Orthorhombic Co5Ni3Fe2 from first principles

This crystal was modelled from Co5Ni3Cu2 (Amm2; itself made from Co by substitution) by replacing Cu by Pt, then replacing Pt by Fe.

Method
Structure relaxed by PBEsol in our DFT code. Also run on that structure: the hybrid HSE06 (our DFT code). Relaxed separately: the machine-learned potential SevenNet-0.

Computing times, on virtual CPUs of a shared AMD EPYC server
Method | k-points | One run
PBEsol (our DFT code) | 11×7×11 | 4.3 min on 2 CPUs
r2SCAN (VASP) | 11×7×11 | not given
HSE06 (our DFT code) | 10×7×10 | 6.9 min on 16 CPUs
SevenNet-0 | n/a | under 1 s on 1 CPU
One run is the wall time to compute the 10-atom cell from scratch, at fixed geometry with those k-points, plus any analysis of its bands, orbitals and charges, which differs between methods.

HSE06 tends to make a metal's bands too wide and its moments too large, so a GGA is often nearer to measurement. Bulk Co5Ni3Fe2 was computed with parallel spins. At its relaxed geometry under PBEsol, the lower of two antiparallel starts ends about 20 meV per magnetic atom higher, and no other order was tried.

Structure
The crystal is orthorhombic (Amm2). Its primitive cell in JSON:
{"lattice_angstrom": [[-2.4602, 0.0, 0.0], [0.0, 0.0, 3.9974], [1.2301, 10.7009, 0.0]], "species": ["Co", "Co", "Co", "Co", "Co", "Ni", "Ni", "Ni", "Fe", "Fe"], "fractional": [[0.9335, 0.0, 0.867], [0.4669, 0.5, 0.9339], [0.7334, 0.0, 0.4668], [0.2661, 0.5, 0.5322], [0.1333, 0.0, 0.2665], [0.3335, 0.0, 0.667], [0.534, 0.0, 0.068], [0.0658, 0.5, 0.1316], [0.8667, 0.5, 0.7333], [0.6669, 0.5, 0.3338]]}

Stability
At 0 K, SevenNet-0 finds no imaginary vibration in a supercell of 80 atoms.

Properties
Method | Formation energy (eV/atom) | Spin moment per atom (μB) | Volume per atom (Å³) | Bulk modulus (GPa)
PBEsol | 0.007 | 1.47 | 10.52 | n/a
HSE06 | n/a | 1.77 | n/a | n/a
SevenNet-0 | 0.000 | n/a | 10.82 | 116

It has no band gap in PBEsol, and the states at the Fermi level are mainly Co d and Ni d. It has none in HSE06 either.